Cu3Sn2Pb (R32)

Cu3Sn2Pb was derived from IrSn (P63/mmc) by replacing 33.3% of the Sn by Pb in an ordered pattern, then replacing Ir by Cu.

The DFT code relaxed the cell in r2SCAN, with the DFT code's soft PAW datasets, plane waves to 500 eV, Gaussian smearing of 0.1 eV. A copy was also relaxed with PBEsol, the machine-learned potential PET-OMat-S and the hybrid HSE12.

Computing times, on virtual CPUs of a shared AMD EPYC server
Method | k-points | One run
r2SCAN | 5×5×5 | 87 s on 1 CPU
PBEsol | 5×5×5 | 57 s on 1 CPU
r2SCAN+rVV10 | 5×5×5 | 72 s on 1 CPU
HSE06 | 5×5×5 | 95 s on 8 CPUs
HSE12 | 5×5×5 | 93 s on 8 CPUs
PET-OMat-S | n/a | under 1 s on 1 CPU
One run is the wall time to compute the 12-atom cell from scratch, at fixed geometry with those k-points, plus any analysis of its bands, orbitals and charges, which differs between methods.

HSE12 tends to make a metal's bands too wide and its moments too large, so a GGA is often nearer to measurement. HSE12 is a refit of the screened hybrid HSE06, with more exact exchange. The density of states is a broadened average over interpolated bands, and can be 20% or more from the value at the Fermi level itself.

The crystal is trigonal, R32 (No. 155, hexagonal axes), with a = 7.262 Å, c = 15.224 Å. Its sites are Sn 3a (0, 0, 0), 9e (0, 0.3315, 1/2); Pb 6c (0, 0, 0.3325); Cu 18f (0.3252, 0.3254, 0.0850).

At 0 K, r2SCAN finds no imaginary vibration at the zone centre. In r2SCAN it is unstable against its elements.

Formation energy (eV/atom): r2SCAN gives 0.064, PBEsol gives 0.019, PET-OMat-S gives 0.041
Volume per atom (Å³): r2SCAN gives 19.32, PBEsol gives 18.94, PET-OMat-S gives 20.18, HSE12 gives 19.61
Bulk modulus (GPa): PBEsol gives 87, PET-OMat-S gives 66
Density of states within 0.4 eV of E_F (states/eV per atom): r2SCAN gives 0.34, PBEsol gives 0.35, HSE12 gives 0.29
Highest phonon at Γ (cm⁻¹): r2SCAN gives 210, PBEsol gives 219, PET-OMat-S gives 197

It has no band gap in r2SCAN. It has none in HSE06 or HSE12 either.